Relaxed structures: PdCoO2

In PdCoO2, every Co atom was replaced by Mn, Fe, Cu or Zn. Each began in the structure of PdCoO2, and the atoms and the lattice relaxed within its symmetry.

PdCoO2 (R-3m), relaxed in r2SCAN (VASP):
{"group": "R-3m", "cell": {"a": 2.83, "c": 17.766}, "sites": [["Co", "3a", 0, 0, 0], ["O", "6c", 0, 0, 0.3875], ["Pd", "3b", 0, 0, 0.5]]}

PdMnO2 (R-3m), spin-polarized, unstable to distortion according to a learned potential, relaxed in PBEsol (VASP) (doubtful):
{"group": "R-3m", "cell": {"a": 2.821, "c": 18.182}, "sites": [["Mn", "3a", 0, 0, 0], ["O", "6c", 0, 0, 0.3895], ["Pd", "3b", 0, 0, 0.5]]}

PdFeO2 (R-3m), spin-polarized, relaxed in PBEsol (VASP) (doubtful):
{"group": "R-3m", "cell": {"a": 2.794, "c": 18.032}, "sites": [["Fe", "3a", 0, 0, 0], ["O", "6c", 0, 0, 0.3893], ["Pd", "3b", 0, 0, 0.5]]}

PdCuO2 (R-3m), relaxed in PBEsol (VASP):
{"group": "R-3m", "cell": {"a": 2.915, "c": 17.83}, "sites": [["Cu", "3a", 0, 0, 0], ["O", "6c", 0, 0, 0.3915], ["Pd", "3b", 0, 0, 0.5]]}

PdZnO2 (R-3m), relaxed in PBEsol (VASP):
{"group": "R-3m", "cell": {"a": 2.955, "c": 18.104}, "sites": [["O", "6c", 0, 0, 0.3942], ["Pd", "3b", 0, 0, 0.5], ["Zn", "3a", 0, 0, 0]]}

PdFeO2 (R-3m), held on the lattice of PdCoO2, spin-polarized, relaxed in r2SCAN (VASP):
{"group": "R-3m", "cell": {"a": 2.83, "c": 17.764}, "sites": [["Fe", "3a", 0, 0, 0], ["O", "6c", 0, 0, 0.3902], ["Pd", "3b", 0, 0, 0.5]]}

PdFeO2 (R-3m), held on the lattice of PdCoO2, spin-polarized, relaxed in PBEsol (VASP) (doubtful):
{"group": "R-3m", "cell": {"a": 2.814, "c": 17.631}, "sites": [["Fe", "3a", 0, 0, 0], ["O", "6c", 0, 0, 0.3885], ["Pd", "3b", 0, 0, 0.5]]}
